Relaxed structures: CoPt2Ni

Biaxial strain was applied to CoPt2Ni in the (001) plane. Positive strain is tensile. Indices refer to the conventional cell of the ordered crystal (P2/m). The atoms and the rest of the lattice relaxed, so that the only stress is the imposed one.

CoPt2Ni (P2/m), spin-polarized, relaxed in r2SCAN (our DFT code):
{"group": "P2/m", "cell": {"a": 4.53, "b": 2.709, "c": 4.673, "beta": 110.08}, "sites": [["Co", "1a", 0, 0, 0], ["Ni", "1f", 0, 0.5, 0.5], ["Pt", "1e", 0.5, 0.5, 0], ["Pt", "1g", 0.5, 0, 0.5]]}

CoPt2Ni (P2/m), spin-polarized, relaxed in LDA (VASP):
{"group": "P2/m", "cell": {"a": 4.445, "b": 2.663, "c": 4.605, "beta": 110.26}, "sites": [["Co", "1a", 0, 0, 0], ["Ni", "1f", 0, 0.5, 0.5], ["Pt", "1e", 0.5, 0.5, 0], ["Pt", "1g", 0.5, 0, 0.5]]}

CoPt2Ni (P2/m), spin-polarized, relaxed in HSE06 (our DFT code):
{"group": "P2/m", "cell": {"a": 4.592, "b": 2.711, "c": 4.684, "beta": 109.83}, "sites": [["Co", "1a", 0, 0, 0], ["Ni", "1f", 0, 0.5, 0.5], ["Pt", "1e", 0.5, 0.5, 0], ["Pt", "1g", 0.5, 0, 0.5]]}

CoPt2Ni (P2/m), spin-polarized, relaxed in HSE12 (our DFT code):
{"group": "P2/m", "cell": {"a": 4.6, "b": 2.714, "c": 4.686, "beta": 109.79}, "sites": [["Co", "1a", 0, 0, 0], ["Ni", "1f", 0, 0.5, 0.5], ["Pt", "1e", 0.5, 0.5, 0], ["Pt", "1g", 0.5, 0, 0.5]]}

CoPt2Ni (P2/m), -1.2% biaxial strain in the (001) plane, spin-polarized, relaxed in r2SCAN (our DFT code):
{"group": "P2/m", "cell": {"a": 4.476, "b": 2.676, "c": 4.698, "beta": 109.69}, "sites": [["Co", "1a", 0, 0, 0], ["Ni", "1f", 0, 0.5, 0.5], ["Pt", "1e", 0.5, 0.5, 0], ["Pt", "1g", 0.5, 0, 0.5]]}

CoPt2Ni (P2/m), -1.2% biaxial strain in the (001) plane, spin-polarized, relaxed in PBEsol (our DFT code):
{"group": "P2/m", "cell": {"a": 4.435, "b": 2.644, "c": 4.662, "beta": 109.9}, "sites": [["Co", "1a", 0, 0, 0], ["Ni", "1f", 0, 0.5, 0.5], ["Pt", "1e", 0.5, 0.5, 0], ["Pt", "1g", 0.5, 0, 0.5]]}

CoPt2Ni (P2/m), -1.2% biaxial strain in the (001) plane, spin-polarized, relaxed in LDA (VASP):
{"group": "P2/m", "cell": {"a": 4.391, "b": 2.631, "c": 4.634, "beta": 109.87}, "sites": [["Co", "1a", 0, 0, 0], ["Ni", "1f", 0, 0.5, 0.5], ["Pt", "1e", 0.5, 0.5, 0], ["Pt", "1g", 0.5, 0, 0.5]]}

CoPt2Ni (P2/m), -1.2% biaxial strain in the (001) plane, spin-polarized, relaxed in HSE06 (our DFT code):
{"group": "P2/m", "cell": {"a": 4.537, "b": 2.679, "c": 4.705, "beta": 109.43}, "sites": [["Co", "1a", 0, 0, 0], ["Ni", "1f", 0, 0.5, 0.5], ["Pt", "1e", 0.5, 0.5, 0], ["Pt", "1g", 0.5, 0, 0.5]]}

CoPt2Ni (P2/m), -1.2% biaxial strain in the (001) plane, spin-polarized, relaxed in HSE12 (our DFT code):
{"group": "P2/m", "cell": {"a": 4.545, "b": 2.681, "c": 4.704, "beta": 109.32}, "sites": [["Co", "1a", 0, 0, 0], ["Ni", "1f", 0, 0.5, 0.5], ["Pt", "1e", 0.5, 0.5, 0], ["Pt", "1g", 0.5, 0, 0.5]]}

CoPt2Ni (P2/m), +1.2% biaxial strain in the (001) plane, spin-polarized, relaxed in r2SCAN (our DFT code):
{"group": "P2/m", "cell": {"a": 4.584, "b": 2.741, "c": 4.649, "beta": 110.49}, "sites": [["Co", "1a", 0, 0, 0], ["Ni", "1f", 0, 0.5, 0.5], ["Pt", "1e", 0.5, 0.5, 0], ["Pt", "1g", 0.5, 0, 0.5]]}

CoPt2Ni (P2/m), +1.2% biaxial strain in the (001) plane, spin-polarized, relaxed in PBEsol (our DFT code):
{"group": "P2/m", "cell": {"a": 4.543, "b": 2.709, "c": 4.61, "beta": 110.69}, "sites": [["Co", "1a", 0, 0, 0], ["Ni", "1f", 0, 0.5, 0.5], ["Pt", "1e", 0.5, 0.5, 0], ["Pt", "1g", 0.5, 0, 0.5]]}

CoPt2Ni (P2/m), +1.2% biaxial strain in the (001) plane, spin-polarized, relaxed in LDA (VASP):
{"group": "P2/m", "cell": {"a": 4.498, "b": 2.695, "c": 4.579, "beta": 110.67}, "sites": [["Co", "1a", 0, 0, 0], ["Ni", "1f", 0, 0.5, 0.5], ["Pt", "1e", 0.5, 0.5, 0], ["Pt", "1g", 0.5, 0, 0.5]]}

CoPt2Ni (P2/m), +1.2% biaxial strain in the (001) plane, spin-polarized, relaxed in HSE06 (our DFT code):
{"group": "P2/m", "cell": {"a": 4.648, "b": 2.744, "c": 4.665, "beta": 110.28}, "sites": [["Co", "1a", 0, 0, 0], ["Ni", "1f", 0, 0.5, 0.5], ["Pt", "1e", 0.5, 0.5, 0], ["Pt", "1g", 0.5, 0, 0.5]]}

CoPt2Ni (P2/m), +1.2% biaxial strain in the (001) plane, spin-polarized, relaxed in HSE12 (our DFT code):
{"group": "P2/m", "cell": {"a": 4.655, "b": 2.746, "c": 4.671, "beta": 110.29}, "sites": [["Co", "1a", 0, 0, 0], ["Ni", "1f", 0, 0.5, 0.5], ["Pt", "1e", 0.5, 0.5, 0], ["Pt", "1g", 0.5, 0, 0.5]]}

CoPt2Ni (P2/m), +2.4% biaxial strain in the (001) plane, spin-polarized, relaxed in r2SCAN (our DFT code):
{"group": "P2/m", "cell": {"a": 4.625, "b": 2.774, "c": 4.639, "beta": 110.89}, "sites": [["Co", "1a", 0, 0, 0], ["Ni", "1e", 0.5, 0.5, 0], ["Pt", "1f", 0, 0.5, 0.5], ["Pt", "1g", 0.5, 0, 0.5]]}

CoPt2Ni (P2/m), +2.4% biaxial strain in the (001) plane, spin-polarized, relaxed in PBEsol (our DFT code):
{"group": "P2/m", "cell": {"a": 4.586, "b": 2.741, "c": 4.597, "beta": 111.1}, "sites": [["Co", "1a", 0, 0, 0], ["Ni", "1e", 0.5, 0.5, 0], ["Pt", "1f", 0, 0.5, 0.5], ["Pt", "1g", 0.5, 0, 0.5]]}

CoPt2Ni (P2/m), +2.4% biaxial strain in the (001) plane, spin-polarized, relaxed in LDA (VASP):
{"group": "P2/m", "cell": {"a": 4.552, "b": 2.727, "c": 4.554, "beta": 111.07}, "sites": [["Co", "1a", 0, 0, 0], ["Ni", "1f", 0, 0.5, 0.5], ["Pt", "1e", 0.5, 0.5, 0], ["Pt", "1g", 0.5, 0, 0.5]]}

CoPt2Ni (P2/m), +2.4% biaxial strain in the (001) plane, spin-polarized, relaxed in HSE06 (our DFT code):
{"group": "P2/m", "cell": {"a": 4.646, "b": 2.776, "c": 4.703, "beta": 110.71}, "sites": [["Co", "1a", 0, 0, 0], ["Ni", "1e", 0.5, 0.5, 0], ["Pt", "1f", 0, 0.5, 0.5], ["Pt", "1g", 0.5, 0, 0.5]]}

CoPt2Ni (P2/m), +2.4% biaxial strain in the (001) plane, spin-polarized, relaxed in HSE12 (our DFT code):
{"group": "P2/m", "cell": {"a": 4.656, "b": 2.779, "c": 4.711, "beta": 110.81}, "sites": [["Co", "1a", 0, 0, 0], ["Ni", "1e", 0.5, 0.5, 0], ["Pt", "1f", 0, 0.5, 0.5], ["Pt", "1g", 0.5, 0, 0.5]]}

CoPt2Ni (P2/m), +2.4% biaxial strain in the (001) plane, other dimensions held, spin-polarized, relaxed in r2SCAN (our DFT code):
{"group": "P2/m", "cell": {"a": 4.639, "b": 2.774, "c": 4.686, "beta": 110.53}, "sites": [["Co", "1a", 0, 0, 0], ["Ni", "1f", 0, 0.5, 0.5], ["Pt", "1e", 0.5, 0.5, 0], ["Pt", "1g", 0.5, 0, 0.5]]}

CoPt2Ni (P2/m), +2.4% biaxial strain in the (001) plane, other dimensions held, spin-polarized, relaxed in PBEsol (our DFT code):
{"group": "P2/m", "cell": {"a": 4.597, "b": 2.741, "c": 4.648, "beta": 110.74}, "sites": [["Co", "1a", 0, 0, 0], ["Ni", "1f", 0, 0.5, 0.5], ["Pt", "1e", 0.5, 0.5, 0], ["Pt", "1g", 0.5, 0, 0.5]]}

CoPt2Ni (P2/m), +2.4% biaxial strain in the (001) plane, other dimensions held, spin-polarized, relaxed in LDA (VASP):
{"group": "P2/m", "cell": {"a": 4.552, "b": 2.727, "c": 4.619, "beta": 110.71}, "sites": [["Co", "1a", 0, 0, 0], ["Ni", "1f", 0, 0.5, 0.5], ["Pt", "1e", 0.5, 0.5, 0], ["Pt", "1g", 0.5, 0, 0.5]]}

CoPt2Ni (P2/m), +2.4% biaxial strain in the (001) plane, other dimensions held, spin-polarized, relaxed in HSE06 (our DFT code):
{"group": "P2/m", "cell": {"a": 4.698, "b": 2.776, "c": 4.703, "beta": 110.29}, "sites": [["Co", "1a", 0, 0, 0], ["Ni", "1e", 0.5, 0.5, 0], ["Pt", "1f", 0, 0.5, 0.5], ["Pt", "1g", 0.5, 0, 0.5]]}

CoPt2Ni (P2/m), +2.4% biaxial strain in the (001) plane, other dimensions held, spin-polarized, relaxed in HSE12 (our DFT code):
{"group": "P2/m", "cell": {"a": 4.7, "b": 2.779, "c": 4.711, "beta": 110.25}, "sites": [["Co", "1a", 0, 0, 0], ["Ni", "1e", 0.5, 0.5, 0], ["Pt", "1f", 0, 0.5, 0.5], ["Pt", "1g", 0.5, 0, 0.5]]}
